Relaxed structures: TiRu

In TiRu, one Ti atom in 16 was replaced by Ag or Cd. All runs used one cell of 32 atoms, in which the atoms and the lattice relaxed.

Ag substituting for Ti in TiRu (Pm-3m), 1 in 16, relaxed in r2SCAN:
{"group": "Fm-3m", "cell": {"a": 12.279}, "sites": [["Ag", "4a", 0, 0, 0], ["Ru", "32f", 0.124, 0.124, 0.376], ["Ru", "32f", 0.1292, 0.1292, 0.1292], ["Ti", "4b", 0, 0, 0.5], ["Ti", "8c", 0.25, 0.25, 0.25], ["Ti", "24d", 0, 0.25, 0.25], ["Ti", "24e", 0, 0, 0.245]]}

Ag substituting for Ti in TiRu (Pm-3m), 1 in 16, relaxed in PBEsol:
{"group": "Fm-3m", "cell": {"a": 12.2}, "sites": [["Ag", "4a", 0, 0, 0], ["Ru", "32f", 0.124, 0.124, 0.376], ["Ru", "32f", 0.1292, 0.1292, 0.1292], ["Ti", "4b", 0, 0, 0.5], ["Ti", "8c", 0.25, 0.25, 0.25], ["Ti", "24d", 0, 0.25, 0.25], ["Ti", "24e", 0, 0, 0.2448]]}

Ag substituting for Ti in TiRu (Pm-3m), 1 in 16, relaxed in r2SCAN+SOC:
{"group": "Fm-3m", "cell": {"a": 12.279}, "sites": [["Ag", "4a", 0, 0, 0], ["Ru", "32f", 0.124, 0.124, 0.376], ["Ru", "32f", 0.1292, 0.1292, 0.1292], ["Ti", "4b", 0, 0, 0.5], ["Ti", "8c", 0.25, 0.25, 0.25], ["Ti", "24d", 0, 0.25, 0.25], ["Ti", "24e", 0, 0, 0.245]]}

Cd substituting for Ti in TiRu (Pm-3m), 1 in 16, relaxed in r2SCAN:
{"group": "Fm-3m", "cell": {"a": 12.297}, "sites": [["Cd", "4a", 0, 0, 0], ["Ru", "32f", 0.1241, 0.1241, 0.3759], ["Ru", "32f", 0.1289, 0.1289, 0.1289], ["Ti", "4b", 0, 0, 0.5], ["Ti", "8c", 0.25, 0.25, 0.25], ["Ti", "24d", 0, 0.25, 0.25], ["Ti", "24e", 0, 0, 0.2472]]}

Cd substituting for Ti in TiRu (Pm-3m), 1 in 16, relaxed in PBEsol:
{"group": "Fm-3m", "cell": {"a": 12.217}, "sites": [["Cd", "4a", 0, 0, 0], ["Ru", "32f", 0.1241, 0.1241, 0.3759], ["Ru", "32f", 0.1289, 0.1289, 0.1289], ["Ti", "4b", 0, 0, 0.5], ["Ti", "8c", 0.25, 0.25, 0.25], ["Ti", "24d", 0, 0.25, 0.25], ["Ti", "24e", 0, 0, 0.2471]]}

Cd substituting for Ti in TiRu (Pm-3m), 1 in 16, relaxed in r2SCAN+SOC:
{"group": "Fm-3m", "cell": {"a": 12.298}, "sites": [["Cd", "4a", 0, 0, 0], ["Ru", "32f", 0.124, 0.124, 0.376], ["Ru", "32f", 0.1289, 0.1289, 0.1289], ["Ti", "4b", 0, 0, 0.5], ["Ti", "8c", 0.25, 0.25, 0.25], ["Ti", "24d", 0, 0.25, 0.25], ["Ti", "24e", 0, 0, 0.2471]]}
